Monoclinic La2SnSe4 from first principles

This crystal was derived from Y2SnTe4 (C2/m) by replacing Te by Se, then replacing Y by La.

The geometry is from r2SCAN (our DFT code, 500 eV cutoff) under symmetry constraints. Single-point runs followed with the hybrid HSE06 (VASP). Values from PBEsol (our DFT code) follow a separate relaxation.

Computing times, on virtual CPUs of a shared AMD EPYC server
Method | k-points | One run
r2SCAN (our DFT code) | 7×4×7 | 1.8 min on 1 CPU
PBEsol (our DFT code) | 7×4×7 | 68 s on 1 CPU
r2SCAN+D3(BJ)-ATM (our DFT code) | 7×4×7 | 69 s on 1 CPU
HSE06 (VASP) | 4×2×4 | not given
HISS+SOC (our DFT code) | 4×2×4 | 7.4 min on 4 CPUs
One run is the wall time to compute the 7-atom cell from scratch, at fixed geometry with those k-points, plus any analysis of its bands, orbitals and charges, which differs between methods.

data_La2SnSe4
_symmetry_space_group_name_H-M 'C2/m'
_symmetry_Int_Tables_number 12
_cell_length_a 15.37
_cell_length_b 4.368
_cell_length_c 7.701
_cell_angle_alpha 90
_cell_angle_beta 117.31
_cell_angle_gamma 90
loop_
_atom_site_label
_atom_site_fract_x
_atom_site_fract_y
_atom_site_fract_z
La1 0.2808 0 0.2871
Sn1 0 0 0
Se1 0.1252 0 0.4322
Se2 0.6421 0 0.0079

Property | Method and value
Band gap (eV) | r2SCAN gives 1.38, HSE06 gives 1.62, PBEsol gives 0.98
Formation energy (eV/atom) | r2SCAN gives −1.691, PBEsol gives −1.452
Volume per atom (Å³) | r2SCAN gives 32.81, PBEsol gives 31.50
Bulk modulus (GPa) | PBEsol gives 38
Harmonic-mean electron mass (m_e) | PBEsol gives 0.500
Harmonic-mean hole mass (m_e) | r2SCAN gives 0.82, PBEsol gives 0.83

In r2SCAN the gap is indirect; the conduction edge is mainly La d and Sn p. BLYP in the program VASP disagrees on the volume per atom, giving 35.57 Å³. TASK in the program GPAW has no result, as it didn't converge within the allowed steps.

At 0 K, r2SCAN finds a vibration that is very soft or unstable, though PBEsol finds no imaginary vibration at the zone centre.